MnCu2Nb2O8 (C2/c)

The starting structure is that of MgZn2Ta2O8 (C2/c), with Mg replaced by Mn, Zn replaced by Cu, and Ta replaced by Nb.

VASP relaxed the atoms and the lattice in PBE+U, with PBE PAW potentials (O, Mn_pv, Cu, Nb_pv), a 520 eV cutoff, Gaussian smearing of 0.05 eV, U = 3.9 eV on Mn d and 4×4×4 k-points along the computed cell's own vectors. r2SCAN was run once at that geometry, with no U, from the same starting spins. The spins are collinear and spin–orbit coupling is left out, so no moment has an orbital part. An atom's moment is the part within a sphere round it, so the atoms' moments needn't add up to the cell's. In a test, such moments on V to Ni lay typically 0.2 to 0.4 μB from measured ordered moments. In a test, a search of spin orders like the one below ended with antiparallel spins for three in four known antiferromagnets, and with parallel ones for seven in eight ferromagnets.

Computing times, on virtual CPUs of a shared server
Method | k-points | Work | Runs | Total CPU time
PBE+U (VASP) | 4×4×4 | 1 cell of 26 atoms, relaxed | 6 | 11 h
r2SCAN (VASP) | 4×4×4 | 1 cell of 26 atoms, fixed geometry | 1 | 2.8 h
A total includes any relaxation, mostly from another method's geometry, and further runs for band edges, spin states, other properties or references, whose cells and meshes can differ.

The atoms moved far, or the cell changed much in shape, as it relaxed. So its bonds may not be those of the starting structure. The PBE+U formation energy is against the pure elements, each relaxed by the same method but with no U on Mn. It includes the fitted corrections of Wang et al. (2021) that the Materials Project uses: −0.687 eV for each O and −1.668 eV for each Mn. In a test on known compounds, such values lay typically 0.05 eV per atom from measured enthalpies, and over 0.18 in one case of ten. It doesn't show whether the crystal is stable against other compounds.

The crystal is monoclinic, C2/c (No. 15), with a = 20.426 Å, b = 5.802 Å, c = 5.412 Å, β = 102.1°. These and the sites are of the conventional cell, and the computed one has 26 atoms.

Element | Site | Position | Spin moment in PBE+U (μB) | Spin moment in r2SCAN (μB)
O | 8f | 0.1811, 0.1036, 0.1954 | −0.17 | −0.16
O | 8f | 0.0713, 0.1064, 0.4930 | −0.01 | 0.00
O | 8f | 0.3117, 0.1359, 0.2238 | −0.15 | −0.14
O | 8f | 0.4413, 0.1189, 0.0457 | −0.01 | 0.00
Mn | 4e | 0, 0.3321, 1/4 | 4.59 | 4.49
Cu | 8f | 0.2449, 0.3680, 0.2668 | −0.56 | −0.61
Nb | 8f | 0.3845, 0.3264, 0.1509 | 0.05 | 0.09

Net spin moment of the 26-atom cell: PBE+U gives 6.00 μB, r2SCAN gives 5.98 μB
Formation energy: PBE+U gives −2.217 eV/atom
Volume: PBE+U gives 12.06 Å³ per atom

In PBE+U the state given has antiparallel spins that don't cancel, and a gap at the computed k-points. Its spins started with sizes of 5 μB on Mn and 1 μB on Cu. The crystal was first relaxed from a start with parallel spins, and two other patterns of signs were then tried at that geometry. The lower lay 14 meV per atom of Cu or Mn below the first state, so it was relaxed in its turn and is the one given. The first had parallel spins, with a net moment of 14.00 μB for this cell. An order that wasn't tried may lie lower. The relaxation kept the symmetry of the atoms and their starting spins. Any distortions of under 0.02 Å were then averaged out.